Computed properties of Fe2CuNi (R-3m)

This crystal was modelled from Fe2CoNi (R-3m; itself made from Ni by substitution) by replacing Co by Cu.

Method
The geometry is from PBEsol (VASP, 500 eV cutoff) under symmetry constraints. Values from the machine-learned potential SevenNet-0 follow a separate relaxation.

Computing times, on virtual CPUs of a shared server
Method | k-points | One run
PBEsol (VASP) | 18×18×18 | 4.2 min on 8 CPUs
SevenNet-0 | n/a | 1.9 s on 1 CPU
One run is the wall time to compute the 4-atom cell from scratch, at fixed geometry with those k-points, plus any analysis of its bands, orbitals and charges, which differs between methods.

The density of states is a broadened average over interpolated bands, and can be 20% or more from the value at the Fermi level itself. The Fermi velocity is from interpolated bands, which at times puts it 10 to 20% too low. Bulk Fe2CuNi was computed with parallel spins. At its relaxed geometry under PBEsol, one antiparallel start ends about 125 meV per magnetic atom higher, and no other order was tried.

Structure
data_Fe2CuNi
_symmetry_space_group_name_H-M 'R-3m'
_symmetry_Int_Tables_number 166
_cell_length_a 2.48
_cell_length_b 2.48
_cell_length_c 24.82
_cell_angle_alpha 90
_cell_angle_beta 90
_cell_angle_gamma 120
loop_
_atom_site_label
_atom_site_fract_x
_atom_site_fract_y
_atom_site_fract_z
Fe1 0 0 0.2481
Cu1 0 0 0
Ni1 0 0 0.5

Stability
At 0 K, SevenNet-0 finds no imaginary vibration in a supercell of 64 atoms. In PBEsol it is unstable against its elements.

Properties
Property | PBEsol | SevenNet-0
Formation energy (eV/atom) | 0.086 | 0.057
Spin moment per atom (μB) | 1.39 | n/a
Volume per atom (Å³) | 11.02 | 11.24
Bulk modulus (GPa) | n/a | 157
Density of states at E_F (states/eV per atom) | 0.85 | n/a
Mean Fermi velocity (10⁵ m/s) | 3.3 | n/a

It has no band gap in PBEsol, and the states at the Fermi level are mainly Fe d and Ni d.